Computed properties of Nb2ZnGa5 (Cmmm)

Nb2ZnGa5 was modelled from HfGa3 (I4/mmm) by replacing 16.7% of the Ga by Zn in an ordered pattern, then replacing Hf by Nb.

PBEsol: plane-wave DFT (our DFT code), gave the structure
PET-MAD-S 1.6: machine-learned potential, relaxed for itself
LDA: plane-wave DFT (GPAW), relaxed for itself

Computing times, on virtual CPUs of a shared AMD EPYC server
Method | k-points | One run
PBEsol (our DFT code) | 8×8×7 | 44 s on 1 CPU
LDA (GPAW) | 8×8×7 | not given
MS1 (VASP) | 8×8×7 | not given
r2SCAN (our DFT code) | 8×8×7 | 33 s on 1 CPU
HSE06 (our DFT code) | 7×7×6 | 50 s on 6 CPUs
HISS+SOC (our DFT code) | 7×7×6 | 2.9 min on 16 CPUs
PET-MAD-S 1.6 | n/a | 1.2 s on 1 CPU
One run is the wall time to compute the 8-atom cell from scratch, at fixed geometry with those k-points, plus any analysis of its bands, orbitals and charges, which differs between methods.

The density of states is a broadened average over interpolated bands, and can be 20% or more from the value at the Fermi level itself.

The crystal is orthorhombic, Cmmm (No. 65), with a = 5.325 Å, b = 8.657 Å, c = 5.329 Å. Its sites are Zn 2b (0, 1/2, 0); Ga 2d (0, 0, 1/2), 8m (1/4, 1/4, 0.248); Nb 2a (0, 0, 0), 2c (0, 1/2, 1/2).

Property | PBEsol | PET-MAD-S 1.6 | LDA
Formation energy (eV/atom) | −0.332 | −0.322 | −0.344
Volume per atom (Å³) | 15.35 | 15.56 | 14.98
Bulk modulus (GPa) | 139 | 114 | n/a
Density of states at E_F (states/eV per atom) | 0.27 | n/a | 0.26
Shear modulus (GPa) | 100 | 84 | n/a
Debye temperature from elasticity (K) | 465 | 428 | n/a
Highest phonon at Γ (cm⁻¹) | 269 | 262 | n/a

It has no band gap in PBEsol, and the states at the Fermi level are mainly Nb d. It has none in HSE06 or HISS+SOC either.

At 0 K, PBEsol finds no imaginary vibration at the zone centre.